Relaxed structures: Mg3WN4

In Mg3WN4, one W atom in 4 was replaced by V or Ta. All runs used one cell of 32 atoms, in which the atoms and the lattice relaxed.

Mg3WN4 (Pmn21), relaxed in r2SCAN:
{"group": "Pmn2_1", "cell": {"a": 6.734, "b": 5.821, "c": 5.243}, "sites": [["Mg", "2a", 0, 0.1622, 0.0006], ["Mg", "4b", 0.2477, 0.3312, 0.5], ["N", "2a", 0, 0.1361, 0.5984], ["N", "2a", 0, 0.8271, 0.1384], ["N", "4b", 0.2308, 0.6772, 0.5991], ["W", "2a", 0, 0.8295, 0.4917]]}

Mg3WN4 (Pmn21), relaxed in PBEsol:
{"group": "Pmn2_1", "cell": {"a": 6.739, "b": 5.825, "c": 5.23}, "sites": [["Mg", "2a", 0, 0.1623, 0.0013], ["Mg", "4b", 0.2476, 0.3311, 0.5006], ["N", "2a", 0, 0.1362, 0.5981], ["N", "2a", 0, 0.8272, 0.1376], ["N", "4b", 0.231, 0.6771, 0.5987], ["W", "2a", 0, 0.8295, 0.492]]}

V substituting for W in Mg3WN4 (Pmn21), 1 in 4, spin-polarized, relaxed in r2SCAN:
32
Lattice="0 5.8336 5.2206 0 -5.803 5.1862 6.7281 0.0153 5.2034" pbc="T T T"
N 0 -0.747 2.12
V 0 0.971 2.645
N 0 1.009 4.431
N 0 -4.795 4.461
N 1.814 -1.886 4.697
N 3.355 0.811 4.698
Mg 1.691 -3.9 5.207
W 3.362 -0.98 5.249
Mg 0 -0.934 5.151
Mg 1.684 1.958 5.172
Mg 0 4.917 5.26
N 3.356 -0.994 7.096
N 3.373 4.824 7.114
N 1.514 -3.936 7.334
N 0 -0.759 7.264
N 1.555 1.908 7.274
N 5.214 1.883 7.351
Mg 3.362 -4.856 7.77
Mg 1.637 -1.91 7.8
Mg 5.079 -1.888 7.794
W 0 1.02 7.829
Mg 3.366 0.962 7.788
Mg 1.649 3.93 7.811
Mg 5.091 3.908 7.818
N 4.914 -1.871 9.901
N 1.802 -1.831 9.895
N 3.373 0.826 9.902
N 4.926 3.987 9.913
Mg 5.037 -3.884 10.411
Mg 5.044 1.973 10.375
W 3.366 -0.965 10.452
N 5.173 1.924 12.478

V substituting for W in Mg3WN4 (Pmn21), 1 in 4, spin-polarized, relaxed in PBEsol:
32
Lattice="0 5.8307 5.1792 0 -5.8235 5.1711 6.7383 0.0036 5.1752" pbc="T T T"
N 0 -0.747 2.132
V 0 0.99 2.65
N 0 -4.816 4.446
N 0 1.007 4.424
N 1.818 -1.895 4.67
N 3.375 0.799 4.681
Mg 0 -0.936 5.106
Mg 1.69 1.936 5.124
Mg 1.682 -3.91 5.197
W 3.369 -0.993 5.22
Mg 0 4.915 5.212
N 3.356 -1.009 7.068
N 3.382 4.818 7.073
N 0 -0.783 7.221
N 1.56 1.893 7.232
N 1.518 -3.964 7.304
N 5.221 1.864 7.308
Mg 3.361 -4.872 7.74
Mg 5.081 -1.915 7.743
Mg 3.377 0.955 7.744
Mg 1.657 3.912 7.747
Mg 1.639 -1.937 7.752
W 0 1.003 7.774
Mg 5.099 3.89 7.756
N 4.92 -1.891 9.845
N 1.8 -1.861 9.854
N 3.364 0.803 9.856
N 4.939 3.966 9.858
Mg 5.048 1.94 10.299
Mg 5.056 -3.906 10.372
W 3.369 -0.989 10.395
N 5.178 1.896 12.407

Ta substituting for W in Mg3WN4 (Pmn21), 1 in 4, spin-polarized, relaxed in r2SCAN:
32
Lattice="0 5.8689 5.2247 0 -5.846 5.1988 6.7804 0.0115 5.2118" pbc="T T T"
N 0 -0.861 2.072
Ta 0 0.996 2.614
N 0 -4.838 4.509
N 0 1.022 4.531
N 1.828 -1.877 4.706
N 3.379 0.805 4.699
Mg 1.73 -3.91 5.182
Mg 0 -0.931 5.207
Mg 1.7 1.954 5.213
Mg 0 4.896 5.219
W 3.391 -0.985 5.253
N 3.4 -0.988 7.102
N 3.38 4.87 7.115
N 1.629 -3.909 7.285
N 0 -0.781 7.33
N 1.558 1.897 7.326
N 5.151 1.949 7.298
Mg 3.399 -4.883 7.783
Mg 1.69 -1.914 7.806
Mg 5.116 -1.931 7.799
Mg 3.381 0.975 7.796
Mg 1.665 3.926 7.812
Mg 5.09 3.943 7.819
W 0 1.009 7.876
N 1.839 -1.867 9.909
N 4.953 -1.866 9.918
N 3.401 0.816 9.911
N 4.941 3.991 9.922
Mg 5.05 -3.899 10.393
Mg 5.08 1.965 10.425
W 3.39 -0.974 10.465
N 5.222 1.908 12.537

Ta substituting for W in Mg3WN4 (Pmn21), 1 in 4, spin-polarized, relaxed in PBEsol:
32
Lattice="0 5.8678 5.1829 0 -5.869 5.1842 6.7895 -0.0006 5.1835" pbc="T T T"
N 0 -0.868 2.07
Ta 0 0.998 2.606
N 0 -4.857 4.498
N 0 1.01 4.521
N 1.832 -1.889 4.68
N 3.392 0.795 4.681
Mg 1.728 -3.922 5.169
W 3.395 -0.998 5.224
Mg 0 -0.943 5.167
Mg 1.705 1.94 5.17
Mg 0 4.898 5.167
N 3.399 -1.005 7.073
N 3.39 4.864 7.072
N 1.629 -3.938 7.262
N 0 -0.803 7.292
N 1.563 1.882 7.286
N 5.161 1.93 7.261
Mg 1.672 3.915 7.749
Mg 3.397 -4.905 7.752
Mg 5.118 -1.953 7.75
Mg 1.689 -1.942 7.757
W 0 0.993 7.824
Mg 3.392 0.963 7.751
Mg 5.101 3.927 7.757
N 1.838 -1.896 9.866
N 4.957 -1.89 9.864
N 3.398 0.795 9.865
N 4.952 3.972 9.865
Mg 5.062 -3.922 10.353
W 3.394 -0.998 10.407
Mg 5.084 1.939 10.353
N 5.226 1.882 12.47
